Relaxed structures: C14H12CoN2O10

Hydrostatic pressure was applied to C14H12CoN2O10. The atoms and the lattice relaxed at each pressure.

C14H12CoN2O10 (P-1), spin-polarized, relaxed in r2SCAN+rVV10:
{"group": "P-1", "cell": {"a": 4.927, "b": 6.502, "c": 12.102, "alpha": 80.45, "beta": 83.11, "gamma": 68.19}, "sites": [["C", "2i", 0.0947, 0.3719, 0.3682], ["C", "2i", 0.1187, 0.8282, 0.8345], ["C", "2i", 0.1536, 0.9401, 0.7281], ["C", "2i", 0.1539, 0.0942, 0.0935], ["C", "2i", 0.3457, 0.6358, 0.8741], ["C", "2i", 0.3753, 0.3109, 0.2951], ["C", "2i", 0.3944, 0.433, 0.1909], ["Co", "1f", 0.5, 0, 0.5], ["H", "2i", 0.0222, 0.9138, 0.3068], ["H", "2i", 0.2069, 0.5779, 0.1639], ["H", "2i", 0.2381, 0.7221, 0.4697], ["H", "2i", 0.3111, 0.5439, 0.9542], ["H", "2i", 0.4426, 0.3421, 0.6018], ["H", "2i", 0.4515, 0.112, 0.913], ["N", "2i", 0.4013, 0.8689, 0.6639], ["O", "2i", 0.1043, 0.2524, 0.4636], ["O", "2i", 0.123, 0.4733, 0.6697], ["O", "2i", 0.1696, 0.1822, 0.9953], ["O", "2i", 0.3697, 0.9297, 0.1415], ["O", "2i", 0.3829, 0.7782, 0.4257]]}

C14H12CoN2O10 (P-1), spin-polarized, relaxed in rVV10:
{"group": "P-1", "cell": {"a": 4.963, "b": 6.594, "c": 12.227, "alpha": 94.95, "beta": 97.01, "gamma": 112.08}, "sites": [["C", "2i", 0.0217, 0.3693, 0.8743], ["C", "2i", 0.0549, 0.1758, 0.8349], ["C", "2i", 0.0921, 0.9367, 0.2715], ["C", "2i", 0.1686, 0.5616, 0.1905], ["C", "2i", 0.2486, 0.098, 0.9068], ["C", "2i", 0.3115, 0.6844, 0.2946], ["C", "2i", 0.4689, 0.3765, 0.6331], ["Co", "1f", 0.5, 0, 0.5], ["H", "2i", 0.0387, 0.2751, 0.4697], ["H", "2i", 0.0625, 0.0829, 0.3066], ["H", "2i", 0.1487, 0.4624, 0.9541], ["H", "2i", 0.2094, 0.416, 0.163], ["H", "2i", 0.2176, 0.6633, 0.6033], ["H", "2i", 0.4358, 0.8887, 0.9123], ["N", "2i", 0.2685, 0.8654, 0.3357], ["O", "2i", 0.1612, 0.7833, 0.5763], ["O", "2i", 0.3001, 0.9321, 0.858], ["O", "2i", 0.3518, 0.1859, 0.0055], ["O", "2i", 0.3574, 0.2564, 0.537], ["O", "2i", 0.4055, 0.5322, 0.6715]]}

C14H12CoN2O10 (P-1), at 2 GPa, spin-polarized, relaxed in r2SCAN+rVV10:
{"group": "P-1", "cell": {"a": 4.801, "b": 6.219, "c": 11.783, "alpha": 82.12, "beta": 85.43, "gamma": 69.91}, "sites": [["C", "2i", 0.093, 0.378, 0.364], ["C", "2i", 0.1195, 0.8301, 0.837], ["C", "2i", 0.1541, 0.0924, 0.0918], ["C", "2i", 0.1545, 0.9452, 0.7296], ["C", "2i", 0.3459, 0.633, 0.8782], ["C", "2i", 0.3738, 0.3134, 0.2914], ["C", "2i", 0.392, 0.4371, 0.1857], ["Co", "1f", 0.5, 0, 0.5], ["H", "2i", 0.0218, 0.9051, 0.3064], ["H", "2i", 0.2028, 0.5841, 0.1572], ["H", "2i", 0.238, 0.704, 0.4687], ["H", "2i", 0.3077, 0.5385, 0.9584], ["H", "2i", 0.443, 0.3514, 0.607], ["H", "2i", 0.4465, 0.1165, 0.9135], ["N", "2i", 0.4024, 0.8706, 0.6656], ["O", "2i", 0.102, 0.2577, 0.4612], ["O", "2i", 0.1258, 0.463, 0.6757], ["O", "2i", 0.168, 0.185, 0.9924], ["O", "2i", 0.3719, 0.9249, 0.1408], ["O", "2i", 0.3779, 0.7663, 0.4223]]}

C14H12CoN2O10 (P-1), at 2 GPa, spin-polarized, relaxed in rVV10:
{"group": "P-1", "cell": {"a": 4.841, "b": 6.31, "c": 11.897, "alpha": 81.14, "beta": 85.26, "gamma": 69.38}, "sites": [["C", "2i", 0.0902, 0.3845, 0.3623], ["C", "2i", 0.1208, 0.8242, 0.837], ["C", "2i", 0.1518, 0.0972, 0.092], ["C", "2i", 0.1562, 0.9408, 0.7297], ["C", "2i", 0.3465, 0.6246, 0.8782], ["C", "2i", 0.3713, 0.3203, 0.2908], ["C", "2i", 0.3913, 0.4456, 0.1852], ["Co", "1f", 0.5, 0, 0.5], ["H", "2i", 0.0196, 0.908, 0.3066], ["H", "2i", 0.2032, 0.5943, 0.156], ["H", "2i", 0.2375, 0.7069, 0.4697], ["H", "2i", 0.3087, 0.5279, 0.9579], ["H", "2i", 0.4458, 0.1135, 0.9113], ["H", "2i", 0.446, 0.3447, 0.6084], ["N", "2i", 0.4043, 0.8661, 0.6658], ["O", "2i", 0.0981, 0.2625, 0.4602], ["O", "2i", 0.1301, 0.4548, 0.6782], ["O", "2i", 0.1638, 0.1866, 0.9911], ["O", "2i", 0.3731, 0.9305, 0.1431], ["O", "2i", 0.3733, 0.7719, 0.4213]]}

C14H12CoN2O10 (P-1), at 4 GPa, spin-polarized, relaxed in r2SCAN+rVV10:
{"group": "P-1", "cell": {"a": 4.728, "b": 6.061, "c": 11.609, "alpha": 82.84, "beta": 86.65, "gamma": 70.62}, "sites": [["C", "2i", 0.0904, 0.3825, 0.3616], ["C", "2i", 0.1194, 0.83, 0.8379], ["C", "2i", 0.1538, 0.9473, 0.7299], ["C", "2i", 0.1552, 0.0921, 0.0913], ["C", "2i", 0.3464, 0.6295, 0.8802], ["C", "2i", 0.372, 0.3159, 0.2896], ["C", "2i", 0.3892, 0.4411, 0.1829], ["Co", "1f", 0.5, 0, 0.5], ["H", "2i", 0.0242, 0.9009, 0.307], ["H", "2i", 0.1977, 0.5894, 0.1532], ["H", "2i", 0.2388, 0.6938, 0.4689], ["H", "2i", 0.3061, 0.533, 0.9604], ["H", "2i", 0.4411, 0.1188, 0.9134], ["H", "2i", 0.4424, 0.3557, 0.61], ["N", "2i", 0.4026, 0.8708, 0.6661], ["O", "2i", 0.0992, 0.2612, 0.4598], ["O", "2i", 0.1298, 0.4554, 0.6794], ["O", "2i", 0.1664, 0.1865, 0.9907], ["O", "2i", 0.3754, 0.76, 0.421], ["O", "2i", 0.3756, 0.9231, 0.1412]]}

C14H12CoN2O10 (P-1), at 4 GPa, spin-polarized, relaxed in rVV10 (doubtful):
{"group": "P-1", "cell": {"a": 4.853, "b": 6.185, "c": 11.196, "alpha": 82.03, "beta": 86.5, "gamma": 69.67}, "sites": [["C", "2i", 0.0916, 0.3718, 0.3653], ["C", "2i", 0.1196, 0.8349, 0.8338], ["C", "2i", 0.1528, 0.0892, 0.0946], ["C", "2i", 0.1608, 0.9563, 0.7228], ["C", "2i", 0.3421, 0.6301, 0.8785], ["C", "2i", 0.3667, 0.3128, 0.2937], ["C", "2i", 0.3937, 0.44, 0.1841], ["Co", "1f", 0.5, 0, 0.5], ["H", "2i", 0.0102, 0.888, 0.3152], ["H", "2i", 0.2066, 0.5899, 0.1514], ["H", "2i", 0.2347, 0.7178, 0.4718], ["H", "2i", 0.2982, 0.5299, 0.9599], ["H", "2i", 0.4365, 0.3549, 0.6042], ["H", "2i", 0.4466, 0.1237, 0.9095], ["N", "2i", 0.4092, 0.8781, 0.6584], ["O", "2i", 0.103, 0.2392, 0.4674], ["O", "2i", 0.1331, 0.4662, 0.6744], ["O", "2i", 0.1681, 0.189, 0.9901], ["O", "2i", 0.3722, 0.9155, 0.1472], ["O", "2i", 0.3859, 0.7699, 0.4246]]}

C14H12CoN2O10 (P-1), at 8 GPa, spin-polarized, relaxed in r2SCAN+rVV10:
{"group": "P-1", "cell": {"a": 4.713, "b": 5.974, "c": 10.702, "alpha": 84.97, "beta": 89.43, "gamma": 69.87}, "sites": [["C", "2i", 0.0902, 0.3639, 0.364], ["C", "2i", 0.1172, 0.8407, 0.8344], ["C", "2i", 0.1568, 0.0847, 0.0947], ["C", "2i", 0.1578, 0.9695, 0.7251], ["C", "2i", 0.3454, 0.6288, 0.8776], ["C", "2i", 0.3609, 0.3063, 0.2917], ["C", "2i", 0.3855, 0.4403, 0.183], ["Co", "1f", 0.5, 0, 0.5], ["H", "2i", 0.0162, 0.8689, 0.3112], ["H", "2i", 0.1926, 0.5926, 0.1497], ["H", "2i", 0.2328, 0.7207, 0.4743], ["H", "2i", 0.299, 0.524, 0.9567], ["H", "2i", 0.426, 0.3638, 0.6038], ["H", "2i", 0.4373, 0.1346, 0.9148], ["N", "2i", 0.4074, 0.8899, 0.6609], ["O", "2i", 0.1071, 0.2239, 0.4663], ["O", "2i", 0.1425, 0.468, 0.6713], ["O", "2i", 0.1695, 0.1964, 0.9919], ["O", "2i", 0.3795, 0.9021, 0.1435], ["O", "2i", 0.3923, 0.7639, 0.4291]]}

C14H12CoN2O10 (P-1), at 8 GPa, spin-polarized, relaxed in rVV10:
{"group": "P-1", "cell": {"a": 4.756, "b": 6.009, "c": 10.855, "alpha": 84.2, "beta": 89.04, "gamma": 69.85}, "sites": [["C", "2i", 0.089, 0.3721, 0.3623], ["C", "2i", 0.1184, 0.837, 0.8346], ["C", "2i", 0.1548, 0.0876, 0.0948], ["C", "2i", 0.1593, 0.9645, 0.7248], ["C", "2i", 0.345, 0.6248, 0.8784], ["C", "2i", 0.3612, 0.313, 0.2913], ["C", "2i", 0.3866, 0.4452, 0.182], ["Co", "1f", 0.5, 0, 0.5], ["H", "2i", 0.0141, 0.8742, 0.3122], ["H", "2i", 0.1949, 0.5975, 0.1478], ["H", "2i", 0.2324, 0.7163, 0.4741], ["H", "2i", 0.2987, 0.5198, 0.9576], ["H", "2i", 0.4318, 0.3605, 0.6061], ["H", "2i", 0.4378, 0.1311, 0.9116], ["N", "2i", 0.4085, 0.8839, 0.6606], ["O", "2i", 0.1037, 0.2337, 0.4656], ["O", "2i", 0.1435, 0.4607, 0.6755], ["O", "2i", 0.1668, 0.1952, 0.9902], ["O", "2i", 0.3798, 0.9073, 0.1464], ["O", "2i", 0.3856, 0.7655, 0.4263]]}
